In5SnBi2AsTe (P1)

This crystal was built from In5SnSb3Te (P1) by replacing 33.3% of the Sb by As in an ordered pattern, then replacing Sb by Bi.

How was it computed?
The geometry is from r2SCAN (VASP, 450 eV cutoff). Values from PBEsol (VASP) and the machine-learned potential MACE-MPA-0 follow a separate relaxation.

Computing times, on virtual CPUs of a shared Intel Xeon server
Method | k-points | One run
r2SCAN (VASP) | 5×4×4 | not given
r2SCAN (GPAW) | 5×4×4 | 15 min on 8 CPUs
PBEsol (VASP) | 5×4×4 | not given
TM (VASP) | 5×4×4 | not given
HSE06 (VASP) | 3×2×2 | not given
MACE-MPA-0 | n/a | under 1 s on 1 CPU
One run is the wall time to compute the 10-atom cell from scratch, at fixed geometry with those k-points, plus any analysis of its bands, orbitals and charges, which differs between methods. Semilocal runs correct the energies, forces and stresses of HSE06 (VASP) for a coarse k-mesh, and a single run's time leaves them out.

Where are the atoms?
The crystal is triclinic (P1). Its primitive cell in extended XYZ format, in Å:
10
Lattice="-2.6824 6.0123 0.0008 -1.3298 3.0328 7.3545 5.3622 6.0111 0.0011" pbc="T T T"
In -2.653 6.024 0.074
In 0.127 3.683 2.971
In 0.063 6.957 5.841
In 1.215 7.606 1.59
In 1.133 11.434 4.488
Sn 1.328 2.371 0.815
As 1.323 5.968 3.701
Bi 1.293 9.488 6.651
Bi -2.671 7.775 5.165
Te 2.63 10.125 2.314

What does the calculation predict?
Formation energy (eV/atom): r2SCAN gives −0.194, PBEsol gives −0.045, MACE-MPA-0 gives −0.094
Volume per atom (Å³): r2SCAN gives 35.57, PBEsol gives 34.97, MACE-MPA-0 gives 36.49
Bulk modulus (GPa): MACE-MPA-0 gives 34

It has no band gap in r2SCAN.

What is known of its stability?
At 0 K, MACE-MPA-0 finds no imaginary vibration in a supercell of 80 atoms.